Ti6ZnAl (Pm-3)

Ti6ZnAl was built from Ti6ZnGa (Pm-3) by replacing Ga by Al.

Method
The DFT code relaxed the cell in r2SCAN, with the DFT code's soft PAW datasets, plane waves to 500 eV, Gaussian smearing of 0.1 eV. A copy was also relaxed with the hybrid HSE06, PBEsol and the machine-learned potential PET-OMAD-S.

Computing times, on virtual CPUs of a shared AMD EPYC server
Method | k-points | One run
r2SCAN | 8×8×8 | 38 s on 1 CPU
PBEsol | 8×8×8 | 22 s on 1 CPU
HSEsol | 7×7×7 | 35 s on 6 CPUs
HSE06 | 7×7×7 | 42 s on 6 CPUs
PET-OMAD-S | n/a | under 1 s on 1 CPU
PBEsol+DMFT (w2dynamics) | 10×10×10 | not given
One run is the wall time to compute the 8-atom cell from scratch, at fixed geometry with those k-points, plus any analysis of its bands, orbitals and charges, which differs between methods. DMFT's k-points and times are for primitive cells, which can have fewer atoms, and one run covers its bands and all the iterations of its loop.

The resistivity is only the part that phonons cause in a perfect, ordered crystal, by the Boltzmann equation with harmonic phonons and no thermal expansion. In tests, half of 74 compounds measured 1.1 to 2 times r2SCAN's value, or 1.2 to 2.1 times PBEsol's, in part from their defects. A quarter measured more, carbides often several times as much, and a few about a third less than was computed. HSE06 tends to make a metal's bands too wide and its moments too large, so a GGA is often nearer to measurement. The density of states is a broadened average over interpolated bands, and can be 20% or more from the value at the Fermi level itself.

Structure
{"space_group": "Pm-3 (No. 200)", "abc_angstrom": [5.069, 5.069, 5.069], "angles": [90, 90, 90], "sites": [["Ti", "6f", 0, 0.5, 0.2478], ["Zn", "1a", 0, 0, 0], ["Al", "1b", 0.5, 0.5, 0.5]]}

Properties
Property | r2SCAN | HSE06 | PBEsol | PET-OMAD-S
Formation energy (eV/atom) | −0.187 | −0.125 | −0.194 | −0.179
Volume per atom (Å³) | 16.28 | 16.34 | 15.83 | 15.74
Resistivity from phonons at 300 K (mean over directions), in μΩ cm | 54.4 | n/a | 40.3 | n/a
Bulk modulus (GPa) | n/a | 116 | 120 | 110
Density of states at E_F (states/eV per atom) | 0.90 | 0.67 | 0.92 | n/a
Shear modulus (GPa) | n/a | 71 | 69 | 54
Debye temperature from elasticity (K) | n/a | 500 | 489 | 435

It has no band gap in r2SCAN, and the states at the Fermi level are mainly Ti d. It has none in HSEsol or HSE06 either. Dynamical mean-field theory (PBEsol+DMFT in w2dynamics; U = 3.7 eV and J = 0.57 eV on Ti d) describes the paramagnet at 600 K. Such results depend on U and J. The paramagnet is a Fermi liquid. It has a mass enhancement of 1.2 and no large unscreened d moment.

Stability
At 0 K, r2SCAN finds no imaginary vibration in a supercell of 64 atoms.